Relaxed structures: Y2CoGa8

Biaxial strain was applied to Y2CoGa8 in the (110) plane. Positive strain is tensile. Indices refer to the conventional cell of the ordered crystal (P4/mmm). The atoms and the rest of the lattice relaxed, so that the only stress is the imposed one.

Y2CoGa8 (P4/mmm), relaxed in r2SCAN+SOC:
{"group": "P4/mmm", "cell": {"a": 4.201, "c": 11.051}, "sites": [["Co", "1a", 0, 0, 0], ["Ga", "2e", 0, 0.5, 0.5], ["Ga", "2h", 0.5, 0.5, 0.3027], ["Ga", "4i", 0, 0.5, 0.115], ["Y", "2g", 0, 0, 0.3053]]}

Y2CoGa8 (P4/mmm), +0.8% biaxial strain in the (110) plane, relaxed in LDA:
{"group": "Cmmm", "cell": {"a": 5.804, "b": 5.879, "c": 10.945}, "sites": [["Co", "2a", 0, 0, 0], ["Ga", "4f", 0.25, 0.25, 0.5], ["Ga", "4l", 0, 0.5, 0.3041], ["Ga", "8m", 0.25, 0.25, 0.1157], ["Y", "4k", 0, 0, 0.3056]]}

Y2CoGa8 (P4/mmm), +1.6% biaxial strain in the (110) plane, relaxed in LDA:
{"group": "Cmmm", "cell": {"a": 5.779, "b": 5.925, "c": 11.032}, "sites": [["Co", "2a", 0, 0, 0], ["Ga", "4f", 0.25, 0.25, 0.5], ["Ga", "4l", 0, 0.5, 0.304], ["Ga", "8m", 0.25, 0.25, 0.1153], ["Y", "4k", 0, 0, 0.3052]]}

Y2CoGa8 (P4/mmm), +2.4% biaxial strain in the (110) plane, relaxed in LDA:
{"group": "Cmmm", "cell": {"a": 5.756, "b": 5.972, "c": 11.119}, "sites": [["Co", "2a", 0, 0, 0], ["Ga", "4f", 0.25, 0.25, 0.5], ["Ga", "4l", 0, 0.5, 0.3038], ["Ga", "8m", 0.25, 0.25, 0.1148], ["Y", "4k", 0, 0, 0.3049]]}

Y2CoGa8 (P4/mmm), +2.4% biaxial strain in the (110) plane, relaxed in r2SCAN+SOC:
{"group": "Cmmm", "cell": {"a": 5.866, "b": 6.083, "c": 11.316}, "sites": [["Co", "2a", 0, 0, 0], ["Ga", "4f", 0.25, 0.25, 0.5], ["Ga", "4l", 0, 0.5, 0.3022], ["Ga", "8m", 0.25, 0.25, 0.1137], ["Y", "4k", 0, 0, 0.3043]]}

Y2CoGa8 (P4/mmm), +2.4% biaxial strain in the (110) plane, other dimensions held, relaxed in LDA:
{"group": "Cmmm", "cell": {"a": 5.832, "b": 5.972, "c": 11.119}, "sites": [["Co", "2a", 0, 0, 0], ["Ga", "4f", 0.25, 0.25, 0.5], ["Ga", "4l", 0, 0.5, 0.3037], ["Ga", "8m", 0.25, 0.25, 0.1147], ["Y", "4k", 0, 0, 0.3046]]}
